Relaxed structures: La4Ni3O8

In La4Ni3O8, one Ni atom in 6 (site 1 of 2) was replaced by Al or Ir. All runs used one cell of 30 atoms, in which the atoms and the lattice relaxed.

La4Ni3O8 (Fmmm), relaxed in r2SCAN+rVV10 (doubtful: a missing or small moment may come from starting with too little spin, or none):
{"group": "Fmmm", "cell": {"a": 5.543, "b": 5.546, "c": 26.169}, "sites": [["La", "8i", 0, 0, 0.2994], ["La", "8i", 0, 0, 0.4341], ["Ni", "4a", 0, 0, 0], ["Ni", "8i", 0, 0, 0.1243], ["O", "8e", 0.25, 0.25, 0], ["O", "8f", 0.25, 0.25, 0.25], ["O", "16j", 0.25, 0.25, 0.1259]]}

La4Ni3O8 (Fmmm), relaxed in HSE06 (doubtful: a missing or small moment may come from starting with too little spin, or none):
{"group": "Fmmm", "cell": {"a": 5.552, "b": 5.555, "c": 26.215}, "sites": [["La", "8i", 0, 0, 0.299], ["La", "8i", 0, 0, 0.4342], ["Ni", "4a", 0, 0, 0], ["Ni", "8i", 0, 0, 0.1251], ["O", "8e", 0.25, 0.25, 0], ["O", "8f", 0.25, 0.25, 0.25], ["O", "16j", 0.25, 0.25, 0.1255]]}

Al substituting for Ni (site 1 of 2) in La4Ni3O8 (Fmmm), 1 in 6, spin-polarized, relaxed in r2SCAN (doubtful: the cells may be in different spin or electronic states, so their differences needn't come from the stated change):
{"group": "Cmmm", "cell": {"a": 5.615, "b": 26.191, "c": 5.614}, "sites": [["Al", "2a", 0, 0, 0], ["La", "4i", 0, 0.299, 0], ["La", "4i", 0, 0.4319, 0], ["La", "4j", 0, 0.0681, 0.5], ["La", "4j", 0, 0.2012, 0.5], ["Ni", "2c", 0, 0.5, 0.5], ["Ni", "4i", 0, 0.119, 0], ["Ni", "4j", 0, 0.3784, 0.5], ["O", "8m", 0.25, 0.25, 0.2496], ["O", "8o", 0.2357, 0, 0.2357], ["O", "16r", 0.2496, 0.126, 0.2495]]}

Al substituting for Ni (site 1 of 2) in La4Ni3O8 (Fmmm), 1 in 6, spin-polarized, relaxed in PBEsol (doubtful):
{"group": "Cmmm", "cell": {"a": 5.557, "b": 25.919, "c": 5.557}, "sites": [["Al", "2a", 0, 0, 0], ["La", "4i", 0, 0.2993, 0], ["La", "4i", 0, 0.432, 0], ["La", "4j", 0, 0.068, 0.5], ["La", "4j", 0, 0.2009, 0.5], ["Ni", "2c", 0, 0.5, 0.5], ["Ni", "4i", 0, 0.1174, 0], ["Ni", "4j", 0, 0.3797, 0.5], ["O", "8m", 0.25, 0.25, 0.2497], ["O", "8o", 0.2379, 0, 0.238], ["O", "16r", 0.2498, 0.3742, 0.25]]}

Al substituting for Ni (site 1 of 2) in La4Ni3O8 (Fmmm), 1 in 6, spin-polarized, relaxed in r2SCAN+rVV10 (doubtful: the cells may be in different spin or electronic states, so their differences needn't come from the stated change):
{"group": "Cmmm", "cell": {"a": 5.596, "b": 26.064, "c": 5.595}, "sites": [["Al", "2a", 0, 0, 0], ["La", "4i", 0, 0.2992, 0], ["La", "4i", 0, 0.432, 0], ["La", "4j", 0, 0.068, 0.5], ["La", "4j", 0, 0.201, 0.5], ["Ni", "2c", 0, 0.5, 0.5], ["Ni", "4i", 0, 0.1191, 0], ["Ni", "4j", 0, 0.3784, 0.5], ["O", "8m", 0.25, 0.25, 0.2496], ["O", "8o", 0.2362, 0, 0.2362], ["O", "16r", 0.2496, 0.1261, 0.2496]]}

Al substituting for Ni (site 1 of 2) in La4Ni3O8 (Fmmm), 1 in 6, spin-polarized, relaxed in HSE06 (doubtful: the cells may be in different spin or electronic states, so their differences needn't come from the stated change):
{"group": "Cmmm", "cell": {"a": 5.659, "b": 25.883, "c": 5.659}, "sites": [["Al", "2a", 0, 0, 0], ["La", "4i", 0, 0.2987, 0], ["La", "4i", 0, 0.431, 0], ["La", "4j", 0, 0.069, 0.5], ["La", "4j", 0, 0.2015, 0.5], ["Ni", "2c", 0, 0.5, 0.5], ["Ni", "4i", 0, 0.119, 0], ["Ni", "4j", 0, 0.3786, 0.5], ["O", "8m", 0.25, 0.25, 0.2496], ["O", "8o", 0.2326, 0, 0.2326], ["O", "16r", 0.2487, 0.1249, 0.2487]]}

Ir substituting for Ni (site 1 of 2) in La4Ni3O8 (Fmmm), 1 in 6, spin-polarized, relaxed in r2SCAN (doubtful: the cells may be in different spin or electronic states, so their differences needn't come from the stated change):
{"group": "Cmmm", "cell": {"a": 5.62, "b": 26.232, "c": 5.618}, "sites": [["Ir", "2a", 0, 0, 0], ["La", "4i", 0, 0.2987, 0], ["La", "4i", 0, 0.4332, 0], ["La", "4j", 0, 0.0668, 0.5], ["La", "4j", 0, 0.2013, 0.5], ["Ni", "2c", 0, 0.5, 0.5], ["Ni", "4i", 0, 0.1243, 0], ["Ni", "4j", 0, 0.3748, 0.5], ["O", "8m", 0.25, 0.25, 0.2501], ["O", "8o", 0.2448, 0.5, 0.2552], ["O", "16r", 0.2475, 0.374, 0.2525]]}

Ir substituting for Ni (site 1 of 2) in La4Ni3O8 (Fmmm), 1 in 6, spin-polarized, relaxed in PBEsol (doubtful):
{"group": "Cmmm", "cell": {"a": 5.557, "b": 26.022, "c": 5.559}, "sites": [["Ir", "2a", 0, 0, 0], ["La", "4i", 0, 0.299, 0], ["La", "4i", 0, 0.4331, 0], ["La", "4j", 0, 0.0669, 0.5], ["La", "4j", 0, 0.201, 0.5], ["Ni", "2c", 0, 0.5, 0.5], ["Ni", "4i", 0, 0.1218, 0], ["Ni", "4j", 0, 0.3764, 0.5], ["O", "8m", 0.25, 0.25, 0.25], ["O", "8o", 0.2445, 0.5, 0.2556], ["O", "16r", 0.2478, 0.3737, 0.2521]]}

Ir substituting for Ni (site 1 of 2) in La4Ni3O8 (Fmmm), 1 in 6, spin-polarized, relaxed in r2SCAN+rVV10 (doubtful: the cells may be in different spin or electronic states, so their differences needn't come from the stated change):
{"group": "Cmmm", "cell": {"a": 5.606, "b": 26.072, "c": 5.605}, "sites": [["Ir", "2a", 0, 0, 0], ["La", "4i", 0, 0.2989, 0], ["La", "4i", 0, 0.4334, 0], ["La", "4j", 0, 0.0666, 0.5], ["La", "4j", 0, 0.2011, 0.5], ["Ni", "2c", 0, 0.5, 0.5], ["Ni", "4i", 0, 0.1241, 0], ["Ni", "4j", 0, 0.3748, 0.5], ["O", "8m", 0.25, 0.25, 0.25], ["O", "8o", 0.2444, 0.5, 0.2556], ["O", "16r", 0.247, 0.3739, 0.2529]]}
